Relaxed structures: RhPt

Films of RhPt with (101) faces were cut to different thicknesses. Each has the bulk's composition, and bare surfaces. The in-plane lattice was held at the bulk's, and all atoms relaxed.

The (101) surface of RhPt (P4/mmm), 6.8 Å film, relaxed in PBE:
6
Lattice="4.7691 0 0 0 2.762 0 0 0 17.5033" pbc="T T F"
Pt 0.826 1.381 6.498
Rh 3.191 0 6.559
Rh 1.57 0 8.752
Pt 3.954 1.381 8.752
Rh 4.718 0 10.945
Pt 2.314 1.381 11.005

The (101) surface of RhPt (P4/mmm), 11.3 Å film, relaxed in PBE:
10
Lattice="4.7691 0 0 0 2.762 0 0 0 22.0066" pbc="T T F"
Pt 0.808 1.381 6.509
Rh 3.174 0 6.559
Rh 1.578 0 8.771
Pt 3.963 1.381 8.775
Rh 4.739 0 11.003
Pt 2.355 1.381 11.003
Rh 3.132 0 13.235
Pt 0.747 1.381 13.232
Rh 1.535 0 15.447
Pt 3.901 1.381 15.498

The (101) surface of RhPt (P4/mmm), 15.8 Å film, relaxed in PBE:
14
Lattice="4.7691 0 0 0 2.762 0 0 0 26.5099" pbc="T T F"
Pt 0.801 1.381 6.501
Rh 3.171 0 6.556
Rh 1.568 0 8.762
Pt 3.952 1.381 8.771
Rh 4.733 0 10.991
Pt 2.345 1.381 11.008
Rh 3.14 0 13.255
Pt 0.755 1.381 13.255
Rh 1.547 0 15.519
Pt 3.934 1.381 15.502
Rh 4.711 0 17.748
Pt 2.328 1.381 17.739
Rh 3.108 0 19.954
Pt 0.71 1.381 20.009

The (101) surface of RhPt (P4/mmm), 20.3 Å film, relaxed in PBE:
18
Lattice="4.7691 0 0 0 2.762 0 0 0 31.0132" pbc="T T F"
Pt 0.803 1.381 6.502
Rh 3.172 0 6.559
Rh 1.571 0 8.764
Pt 3.957 1.381 8.772
Rh 4.728 0 10.993
Pt 2.342 1.381 11.005
Rh 3.127 0 13.251
Pt 0.742 1.381 13.252
Rh 1.54 0 15.507
Pt 3.925 1.381 15.507
Rh 4.723 0 17.762
Pt 2.338 1.381 17.761
Rh 3.122 0 20.021
Pt 0.738 1.381 20.008
Rh 1.509 0 22.249
Pt 3.893 1.381 22.241
Rh 4.678 0 24.454
Pt 2.277 1.381 24.511
